Relaxed structures: TaWV2C4

In TaWV2C4, every V atom was replaced by Zr or Mo. Each began in the structure of TaWV2C4, and the atoms and the lattice relaxed within its symmetry.

TaWV2C4 (P2/m), relaxed in optB88-vdW (VASP):
{"group": "P2/m", "cell": {"a": 5.258, "b": 3.058, "c": 5.294, "beta": 109.58}, "sites": [["C", "2m", 0.2607, 0, 0.7511], ["C", "2n", 0.2619, 0.5, 0.256], ["Ta", "1a", 0, 0, 0], ["V", "1e", 0.5, 0.5, 0], ["V", "1g", 0.5, 0, 0.5], ["W", "1f", 0, 0.5, 0.5]]}

TaWV2C4 (P2/m), relaxed in OFR2 (VASP):
{"group": "P2/m", "cell": {"a": 5.233, "b": 3.04, "c": 5.263, "beta": 109.56}, "sites": [["C", "2m", 0.2614, 0, 0.7512], ["C", "2n", 0.2628, 0.5, 0.2565], ["Ta", "1a", 0, 0, 0], ["V", "1e", 0.5, 0.5, 0], ["V", "1g", 0.5, 0, 0.5], ["W", "1f", 0, 0.5, 0.5]]}

TaWV2C4 (P2/m), relaxed in HSE06 (our DFT code):
{"group": "P2/m", "cell": {"a": 5.198, "b": 3.023, "c": 5.235, "beta": 109.6}, "sites": [["C", "2m", 0.2623, 0, 0.7513], ["C", "2n", 0.2638, 0.5, 0.2572], ["Ta", "1a", 0, 0, 0], ["V", "1e", 0.5, 0.5, 0], ["V", "1g", 0.5, 0, 0.5], ["W", "1f", 0, 0.5, 0.5]]}

TaWV2C4 (P2/m), relaxed in HISS+SOC (our DFT code):
{"group": "P2/m", "cell": {"a": 5.174, "b": 3.009, "c": 5.214, "beta": 109.63}, "sites": [["C", "2m", 0.2625, 0, 0.7512], ["C", "2n", 0.2637, 0.5, 0.2576], ["Ta", "1a", 0, 0, 0], ["V", "1e", 0.5, 0.5, 0], ["V", "1g", 0.5, 0, 0.5], ["W", "1f", 0, 0.5, 0.5]]}

TaWZr2C4 (P2/m), relaxed in optB88-vdW (VASP):
{"group": "P2/m", "cell": {"a": 5.568, "b": 3.216, "c": 5.602, "beta": 109.36}, "sites": [["C", "2m", 0.2569, 0, 0.7659], ["C", "2n", 0.2465, 0.5, 0.2357], ["Ta", "1a", 0, 0, 0], ["W", "1e", 0.5, 0.5, 0], ["Zr", "1f", 0, 0.5, 0.5], ["Zr", "1g", 0.5, 0, 0.5]]}

TaWZr2C4 (P2/m), relaxed in OFR2 (VASP):
{"group": "P2/m", "cell": {"a": 5.542, "b": 3.202, "c": 5.576, "beta": 109.35}, "sites": [["C", "2m", 0.2572, 0, 0.7661], ["C", "2n", 0.2467, 0.5, 0.2355], ["Ta", "1a", 0, 0, 0], ["W", "1e", 0.5, 0.5, 0], ["Zr", "1f", 0, 0.5, 0.5], ["Zr", "1g", 0.5, 0, 0.5]]}

TaWZr2C4 (P2/m), relaxed in HISS+SOC (our DFT code):
{"group": "P2/m", "cell": {"a": 5.511, "b": 3.182, "c": 5.552, "beta": 109.4}, "sites": [["C", "2m", 0.2575, 0, 0.7664], ["C", "2n", 0.2465, 0.5, 0.2352], ["Ta", "1a", 0, 0, 0], ["W", "1e", 0.5, 0.5, 0], ["Zr", "1f", 0, 0.5, 0.5], ["Zr", "1g", 0.5, 0, 0.5]]}

TaWMo2C4 (P2/m), unstable to distortion according to a learned potential, relaxed in r2SCAN (our DFT code):
{"group": "P2/m", "cell": {"a": 5.364, "b": 3.108, "c": 5.376, "beta": 109.53}, "sites": [["C", "2m", 0.247, 0, 0.7464], ["C", "2n", 0.2481, 0.5, 0.2514], ["Mo", "1e", 0.5, 0.5, 0], ["Mo", "1g", 0.5, 0, 0.5], ["Ta", "1a", 0, 0, 0], ["W", "1f", 0, 0.5, 0.5]]}

TaWMo2C4 (P2/m), unstable to distortion according to a learned potential, relaxed in HSE06 (our DFT code):
{"group": "P2/m", "cell": {"a": 5.336, "b": 3.084, "c": 5.354, "beta": 109.66}, "sites": [["C", "2m", 0.248, 0, 0.7465], ["C", "2n", 0.2493, 0.5, 0.2521], ["Mo", "1e", 0.5, 0.5, 0], ["Mo", "1g", 0.5, 0, 0.5], ["Ta", "1a", 0, 0, 0], ["W", "1f", 0, 0.5, 0.5]]}

TaWMo2C4 (P2/m), unstable to distortion according to a learned potential, relaxed in HISS+SOC (our DFT code):
{"group": "P2/m", "cell": {"a": 5.317, "b": 3.071, "c": 5.333, "beta": 109.66}, "sites": [["C", "2m", 0.2473, 0, 0.7461], ["C", "2n", 0.2484, 0.5, 0.252], ["Mo", "1e", 0.5, 0.5, 0], ["Mo", "1g", 0.5, 0, 0.5], ["Ta", "1a", 0, 0, 0], ["W", "1f", 0, 0.5, 0.5]]}

TaWZr2C4 (P2/m), held on the lattice of TaWV2C4, relaxed in PBEsol (our DFT code):
{"group": "P2/m", "cell": {"a": 5.198, "b": 3.026, "c": 5.238, "beta": 109.59}, "sites": [["C", "2m", 0.2362, 0, 0.7434], ["C", "2n", 0.2375, 0.5, 0.2478], ["Ta", "1a", 0, 0, 0], ["W", "1f", 0, 0.5, 0.5], ["Zr", "1e", 0.5, 0.5, 0], ["Zr", "1g", 0.5, 0, 0.5]]}

TaWZr2C4 (P2/m), held on the lattice of TaWV2C4, relaxed in r2SCAN (our DFT code):
{"group": "P2/m", "cell": {"a": 5.232, "b": 3.042, "c": 5.267, "beta": 109.58}, "sites": [["C", "2m", 0.2357, 0, 0.7434], ["C", "2n", 0.2369, 0.5, 0.2474], ["Ta", "1a", 0, 0, 0], ["W", "1f", 0, 0.5, 0.5], ["Zr", "1e", 0.5, 0.5, 0], ["Zr", "1g", 0.5, 0, 0.5]]}

TaWZr2C4 (P2/m), held on the lattice of TaWV2C4, relaxed in HSE06 (our DFT code):
{"group": "P2/m", "cell": {"a": 5.198, "b": 3.023, "c": 5.235, "beta": 109.6}, "sites": [["C", "2m", 0.2364, 0, 0.7434], ["C", "2n", 0.2377, 0.5, 0.2477], ["Ta", "1a", 0, 0, 0], ["W", "1f", 0, 0.5, 0.5], ["Zr", "1e", 0.5, 0.5, 0], ["Zr", "1g", 0.5, 0, 0.5]]}

TaWZr2C4 (P2/m), held on the lattice of TaWV2C4, relaxed in HISS+SOC (our DFT code):
{"group": "P2/m", "cell": {"a": 5.174, "b": 3.009, "c": 5.214, "beta": 109.62}, "sites": [["C", "2m", 0.2362, 0, 0.7433], ["C", "2n", 0.2374, 0.5, 0.2476], ["Ta", "1a", 0, 0, 0], ["W", "1f", 0, 0.5, 0.5], ["Zr", "1e", 0.5, 0.5, 0], ["Zr", "1g", 0.5, 0, 0.5]]}
